Relaxed structures: In2BiSe

The Se and Bi atoms of In2BiSe were arranged in different patterns on the sites that they share. All patterns used one cell of 16 atoms with 8 of these sites, and the atoms and the lattice relaxed.

In2BiSe (Cmmm), relaxed in PBEsol:
{"group": "Cmmm", "cell": {"a": 6.017, "b": 6.048, "c": 5.991}, "sites": [["Bi", "2d", 0, 0, 0.5], ["In", "2a", 0, 0, 0], ["In", "2c", 0, 0.5, 0.5], ["Se", "2b", 0, 0.5, 0]]}

In2BiSe (Cmmm), relaxed in r2SCAN:
{"group": "Cmmm", "cell": {"a": 6.07, "b": 6.103, "c": 6.041}, "sites": [["Bi", "2d", 0, 0, 0.5], ["In", "2a", 0, 0, 0], ["In", "2c", 0, 0.5, 0.5], ["Se", "2b", 0, 0.5, 0]]}

In2BiSe (Imma), unstable to distortion according to a learned potential, relaxed in r2SCAN:
{"group": "Imma", "cell": {"a": 8.505, "b": 12.194, "c": 8.626}, "sites": [["Bi", "4b", 0, 0, 0.5], ["Bi", "4d", 0.25, 0.25, 0.75], ["In", "4e", 0, 0.25, 0.0071], ["In", "4e", 0, 0.25, 0.4897], ["In", "8g", 0.25, 0.0017, 0.25], ["Se", "4a", 0, 0, 0], ["Se", "4c", 0.25, 0.25, 0.25]]}

In2BiSe (Fd-3m), relaxed in r2SCAN:
{"group": "Fd-3m", "origin": 2, "cell": {"a": 12.128}, "sites": [["Bi", "16d", 0, 0, 0.5], ["In", "32e", 0.003, 0.003, 0.247], ["Se", "16c", 0, 0, 0]]}

In2BiSe (R-3m), relaxed in PBEsol:
{"group": "R-3m", "cell": {"a": 4.159, "c": 21.698}, "sites": [["Bi", "3b", 0, 0, 0.5], ["In", "6c", 0, 0, 0.2557], ["Se", "3a", 0, 0, 0]]}
